Relaxed structures: Mo2VSe2Te4

In Mo2VSe2Te4, every V atom was replaced by Nb or Ta. Each began in the structure of Mo2VSe2Te4, and the atoms and the lattice relaxed within its symmetry.

Mo2TaSe2Te4 (P3m1), held on the lattice of Mo2VSe2Te4, relaxed in r2SCAN+rVV10 (VASP):
{"group": "P3m1", "cell": {"a": 3.484, "c": 21.24}, "sites": [["Mo", "1a", 0, 0, 0.3475], ["Mo", "1b", "1/3", "2/3", 0.6824], ["Se", "1b", "1/3", "2/3", 0.0789], ["Se", "1b", "1/3", "2/3", 0.9233], ["Ta", "1a", 0, 0, 0.0011], ["Te", "1a", 0, 0, 0.5967], ["Te", "1a", 0, 0, 0.7681], ["Te", "1b", "1/3", "2/3", 0.2619], ["Te", "1b", "1/3", "2/3", 0.4332]]}

Mo2TaSe2Te4 (P3m1), held on the lattice of Mo2VSe2Te4, relaxed in rev-vdW-DF2 (VASP):
{"group": "P3m1", "cell": {"a": 3.466, "c": 21.006}, "sites": [["Mo", "1a", 0, 0, 0.3481], ["Mo", "1b", "1/3", "2/3", 0.6822], ["Se", "1b", "1/3", "2/3", 0.0804], ["Se", "1b", "1/3", "2/3", 0.921], ["Ta", "1a", 0, 0, 0.0007], ["Te", "1a", 0, 0, 0.5946], ["Te", "1a", 0, 0, 0.77], ["Te", "1b", "1/3", "2/3", 0.2605], ["Te", "1b", "1/3", "2/3", 0.4357]]}
